Crystal record: Ba2Co3As2P2 (Ibam)

The starting structure is that of Ba2Cu3P4 (Ibam), with Cu replaced by Co, and the P on one of its sites replaced by As.

VASP relaxed the atoms and the lattice in PBE, with PBE PAW potentials (P, Co, As, Ba_sv_GW), a 520 eV cutoff, Gaussian smearing of 0.1 eV and 5×5×5 k-points along the computed cell's own vectors. The spins are collinear and spin–orbit coupling is left out, so no moment has an orbital part. An atom's moment is the part within a sphere round it, so the atoms' moments needn't add up to the cell's.

Computing times, on virtual CPUs of a shared server
Method | k-points | Work | Runs | Total CPU time
PBE (VASP) | 5×5×5 | 1 cell of 18 atoms, relaxed | 9 | 14 h
A total includes any relaxation, mostly from another method's geometry, and further runs for band edges, spin states, other properties or references, whose cells and meshes can differ.

The atoms moved far, or the cell changed much in shape, as it relaxed. So its bonds may not be those of the starting structure. The PBE formation energy is against the pure elements, each relaxed by the same method, and has no fitted corrections. In a test on known compounds, such values lay typically 0.05 eV per atom from measured enthalpies, and over 0.18 in one case of ten. It doesn't show whether the crystal is stable against other compounds.

The crystal is orthorhombic, Ibam (No. 72), with a = 10.978 Å, b = 13.977 Å, c = 5.335 Å. These and the sites are of the conventional cell, and the computed one has 18 atoms.

Element | Site | Position | Spin moment in PBE (μB)
P | 8j | 0.0857, 0.2075, 0 | 0.00
Co | 4b | 0, 1/2, 1/4 | 0.00
Co | 8g | 0, 0.3092, 1/4 | 0.00
As | 8j | 0.3773, 0.0943, 0 | 0.00
Ba | 8j | 0.3017, 0.3727, 0 | 0.00

Property | Method and value
Net spin moment of the 18-atom cell | PBE gives 0.00 μB
Formation energy | PBE gives −0.670 eV/atom
Volume | PBE gives 22.74 Å³ per atom

In PBE the state given has no atom with a moment of 0.1 μB or more, and no gap or one of under 0.1 eV. Its spins started with sizes of 2.5 μB on Co. The crystal was first relaxed from a start with parallel spins, and two other patterns of signs were then tried at that geometry. Both ended with much the same moments as the first. An order that wasn't tried may lie lower. The relaxation kept the symmetry of the atoms and their starting spins. Any distortions of under 0.02 Å were then averaged out.